Relaxed structures: Ag3In4

The amount of Cd in Ag3In4 was varied, by putting it in place of one In atom (11-fold site) in cells of 28, 14 and 7 atoms. In each cell the atoms and the lattice relaxed.

Ag3In4 (Amm2), relaxed in LDA (SIESTA):
{"group": "Amm2", "cell": {"a": 3.317, "b": 4.614, "c": 18.698}, "sites": [["Ag", "2a", 0, 0, 0.8604], ["Ag", "2b", 0.5, 0, 0.58], ["Ag", "2b", 0.5, 0, 0.9841], ["In", "2a", 0, 0, 0.1126], ["In", "2a", 0, 0, 0.4507], ["In", "2a", 0, 0, 0.7126], ["In", "2b", 0.5, 0, 0.2996]]}

Cd substituting for In (11-fold site) in Ag3In4 (Amm2), 6.25% Cd, relaxed in PBEsol (our DFT code):
28
Lattice="0.2873 -4.7065 -6.7634 0.2833 4.6696 -6.7388 9.0943 -2.3382 3.7662" pbc="T T T"
Ag 0.874 -0.032 -12.942
Ag 3.039 0.013 -11.084
Ag 0.624 -0.024 -9.558
In 4.109 -2.384 -9.461
In 1.252 -2.39 -7.922
Ag 2.909 -0.022 -7.855
In 1.255 2.349 -7.916
In 7.501 -2.359 -7.659
In 5.647 -0.016 -7.734
Ag 0.483 -0.024 -6.356
In 4.089 -2.384 -6.08
In 3.984 2.335 -6.134
Ag 8.008 -4.731 -5.931
Ag 7.967 -0.01 -5.87
Ag 2.768 -0.05 -4.655
In 1.065 -2.351 -4.553
In 1.117 2.329 -4.542
In 5.497 -4.866 -4.391
In 7.181 -2.367 -4.289
In 5.491 0.152 -4.3
Cd 7.483 2.325 -4.264
Ag 0.481 -0.012 -2.927
In 3.928 -2.311 -2.77
Ag 7.83 -4.718 -2.633
Ag 7.865 0.001 -2.58
Ag 2.636 0.001 -1.055
In 5.376 -0.007 -0.982
In 7.231 -2.369 -0.883

Cd substituting for In (11-fold site) in Ag3In4 (Amm2), 6.25% Cd, relaxed in r2SCAN (our DFT code):
28
Lattice="0.2526 -4.7299 -6.9258 0.3311 4.6878 -6.8936 9.1332 -2.2657 3.8465" pbc="T T T"
Ag 0.862 -0.045 -13.235
Ag 3.05 0.01 -11.369
Ag 0.643 -0.033 -9.756
In 4.117 -2.324 -9.695
In 1.261 -2.437 -8.118
In 1.291 2.337 -8.079
Ag 2.934 -0.058 -7.988
In 5.701 0.109 -8.003
In 7.536 -2.271 -7.805
Ag 0.469 -0.048 -6.525
In 4.118 -2.354 -6.259
In 4.078 2.351 -6.281
Ag 8.047 -4.683 -6.074
Ag 8.008 0.064 -5.991
Ag 2.781 -0.081 -4.82
In 1.027 -2.375 -4.665
In 1.166 2.321 -4.646
In 5.491 -4.788 -4.533
In 7.204 -2.29 -4.396
Cd 7.558 2.403 -4.375
In 5.514 0.232 -4.334
Ag 0.507 -0.034 -2.986
In 3.883 -2.264 -2.878
Ag 7.845 -4.675 -2.742
Ag 7.931 0.087 -2.619
Ag 2.653 -0.038 -1.034
In 5.422 0.078 -1.014
In 7.298 -2.303 -0.896

Cd substituting for In (11-fold site) in Ag3In4 (Amm2), 6.25% Cd, relaxed in LDA (SIESTA):
28
Lattice="0.28 -4.6508 -6.5826 0.2794 4.6342 -6.5723 9.1317 -2.3176 3.682" pbc="T T T"
Ag 0.843 -0.012 -12.61
Ag 3.05 0.016 -10.841
Ag 0.627 -0.01 -9.347
In 4.088 -2.361 -9.213
In 1.247 -2.348 -7.706
Ag 2.912 -0.012 -7.665
In 1.259 2.334 -7.715
In 7.484 -2.326 -7.466
In 5.655 0.01 -7.526
Ag 0.493 -0.008 -6.177
In 3.98 2.321 -5.966
In 4.09 -2.348 -5.919
Ag 8.038 -4.668 -5.758
Ag 8.016 0.002 -5.722
Ag 2.782 -0.036 -4.51
In 1.081 -2.318 -4.429
In 1.113 2.31 -4.427
In 5.518 -4.807 -4.248
In 7.217 -2.333 -4.175
In 5.517 0.154 -4.199
Cd 7.504 2.315 -4.153
Ag 0.482 -0.002 -2.829
In 3.899 -2.282 -2.693
Ag 7.873 -4.659 -2.536
Ag 7.904 0.005 -2.516
Ag 2.647 0.008 -0.982
In 5.396 -0.024 -0.963
In 7.255 -2.337 -0.84

Cd substituting for In (11-fold site) in Ag3In4 (Amm2), 12.5% Cd, relaxed in PBEsol (our DFT code):
14
Lattice="-0.1661 4.5339 3.4731 0.1177 4.5313 -3.4717 -9.2634 -2.2173 -0.414" pbc="T T T"
Ag -8.762 2.328 -3.224
In -8.318 -0.018 -1.613
In -8.457 4.668 -1.605
In -3.88 2.075 -1.382
Ag -6.606 2.337 -1.328
In -2.161 4.58 -1.346
Ag -9.077 2.322 -0.063
In -5.605 4.712 0.152
In -5.653 -0.12 0.27
Ag -1.566 2.263 0.363
Ag -1.597 6.807 0.543
Ag -6.773 2.296 1.696
In -4.016 2.455 2.02
Cd -1.951 4.48 2.213

Cd substituting for In (11-fold site) in Ag3In4 (Amm2), 12.5% Cd, relaxed in r2SCAN (our DFT code):
14
Lattice="-0.152 4.5837 3.5146 0.1033 4.5785 -3.5102 -9.3614 -2.2413 -0.4617" pbc="T T T"
Ag -8.887 2.358 -3.33
In -8.385 0.004 -1.678
In -8.549 4.701 -1.651
In -3.944 2.135 -1.41
Ag -6.704 2.386 -1.417
In -2.157 4.635 -1.326
Ag -9.175 2.341 -0.055
In -5.61 4.737 0.079
In -5.72 -0.103 0.175
Ag -1.581 2.282 0.364
Ag -1.602 6.88 0.594
Ag -6.835 2.314 1.678
In -4.05 2.437 2.05
Cd -2.009 4.515 2.262

Cd substituting for In (11-fold site) in Ag3In4 (Amm2), 12.5% Cd, relaxed in LDA (SIESTA):
14
Lattice="-0.1593 4.5048 3.4172 0.1129 4.4989 -3.4116 -9.2135 -2.2043 -0.4217" pbc="T T T"
Ag -8.71 2.316 -3.17
In -8.279 -0.03 -1.61
In -8.411 4.655 -1.587
In -3.854 2.021 -1.321
Ag -6.562 2.309 -1.306
In -2.185 4.544 -1.314
Ag -9.027 2.309 -0.099
In -5.591 4.716 0.13
In -5.651 -0.16 0.249
Ag -1.536 2.243 0.366
Ag -1.589 6.763 0.537
Ag -6.723 2.286 1.634
In -3.982 2.467 1.974
Cd -1.909 4.45 2.179

Cd substituting for In (11-fold site) in Ag3In4 (Amm2), 25% Cd, relaxed in PBEsol (our DFT code) (doubtful):
7
Lattice="0.2288 0 -3.3279 0 -4.6085 0 -9.3506 2.3043 -0.1632" pbc="T T T"
Ag -8.873 -2.304 -3.007
Ag -1.344 -2.304 -2.961
In -5.37 0 -2.814
In -3.875 -2.304 -1.352
Cd -1.996 0 -1.361
In -8.376 0 -1.299
Ag -6.652 -2.304 -1.17
